Relaxed structures: Ni3CuIn2

In Ni3CuIn2 at 12 GPa, every Ni atom was replaced by Co, Pd or Au. Each began in the structure of Ni3CuIn2, and the atoms and the lattice relaxed at 12 GPa within its symmetry.

Co3CuIn2 (P-6m2), at 12 GPa, spin-polarized, relaxed in PBEsol (VASP):
{"group": "P-6m2", "cell": {"a": 4.203, "c": 5.027}, "sites": [["Co", "1c", "1/3", "2/3", 0], ["Co", "2g", 0, 0, 0.2488], ["Cu", "1f", "2/3", "1/3", 0.5], ["In", "1d", "1/3", "2/3", 0.5], ["In", "1e", "2/3", "1/3", 0]]}

Pd3CuIn2 (P-6m2), at 12 GPa, relaxed in PBEsol (VASP):
{"group": "P-6m2", "cell": {"a": 4.355, "c": 5.42}, "sites": [["Cu", "1f", "2/3", "1/3", 0.5], ["In", "1d", "1/3", "2/3", 0.5], ["In", "1e", "2/3", "1/3", 0], ["Pd", "1c", "1/3", "2/3", 0], ["Pd", "2g", 0, 0, 0.2544]]}

Au3CuIn2 (P-6m2), at 12 GPa, relaxed in PBEsol (VASP):
{"group": "P-6m2", "cell": {"a": 4.54, "c": 5.484}, "sites": [["Au", "1c", "1/3", "2/3", 0], ["Au", "2g", 0, 0, 0.2557], ["Cu", "1f", "2/3", "1/3", 0.5], ["In", "1d", "1/3", "2/3", 0.5], ["In", "1e", "2/3", "1/3", 0]]}
